Relaxed structures: Pb2STe

In Pb2STe, every Pb atom was replaced by Ge, Cd, Sn or Hg. Each began in the structure of Pb2STe, and the atoms and the lattice relaxed within its symmetry.

Pb2STe (Pmmn), unstable to distortion according to a learned potential, relaxed in PBEsol:
{"group": "Pmmn", "origin": 2, "cell": {"a": 4.343, "b": 6.23, "c": 8.733}, "sites": [["Pb", "2b", 0.25, 0.75, 0.1519], ["Pb", "2b", 0.25, 0.75, 0.6099], ["S", "2a", 0.25, 0.25, 0.6196], ["Te", "2a", 0.25, 0.25, 0.1222]]}

Ge2STe (Pmmn), unstable to distortion according to a learned potential, relaxed in PBEsol:
{"group": "Pmmn", "origin": 2, "cell": {"a": 3.965, "b": 5.684, "c": 8.007}, "sites": [["Ge", "2b", 0.25, 0.75, 0.1685], ["Ge", "2b", 0.25, 0.75, 0.6225], ["S", "2a", 0.25, 0.25, 0.6263], ["Te", "2a", 0.25, 0.25, 0.1245]]}

Cd2STe (Pmmn), unstable to distortion according to a learned potential, relaxed in PBEsol:
{"group": "Pmmn", "origin": 2, "cell": {"a": 3.955, "b": 5.755, "c": 8.193}, "sites": [["Cd", "2b", 0.25, 0.75, 0.1626], ["Cd", "2b", 0.25, 0.75, 0.6066], ["S", "2a", 0.25, 0.25, 0.6104], ["Te", "2a", 0.25, 0.25, 0.1247]]}

Sn2STe (Pmmn), unstable to distortion according to a learned potential, relaxed in PBEsol:
{"group": "Pmmn", "origin": 2, "cell": {"a": 4.242, "b": 6.079, "c": 8.487}, "sites": [["S", "2a", 0.25, 0.25, 0.6234], ["Sn", "2b", 0.25, 0.75, 0.1529], ["Sn", "2b", 0.25, 0.75, 0.6094], ["Te", "2a", 0.25, 0.25, 0.1243]]}

Hg2STe (Pmmn), unstable to distortion according to a learned potential, relaxed in PBEsol:
{"group": "Pmmn", "origin": 2, "cell": {"a": 3.978, "b": 5.843, "c": 8.168}, "sites": [["Hg", "2b", 0.25, 0.75, 0.151], ["Hg", "2b", 0.25, 0.75, 0.6033], ["S", "2a", 0.25, 0.25, 0.6112], ["Te", "2a", 0.25, 0.25, 0.1334]]}

Hg2STe (Pmmn), held on the lattice of Pb2STe, relaxed in PBEsol:
{"group": "Pmmn", "origin": 2, "cell": {"a": 4.341, "b": 6.238, "c": 8.72}, "sites": [["Hg", "2b", 0.25, 0.75, 0.2186], ["Hg", "2b", 0.25, 0.75, 0.6166], ["S", "2a", 0.25, 0.25, 0.5967], ["Te", "2a", 0.25, 0.25, 0.1654]]}
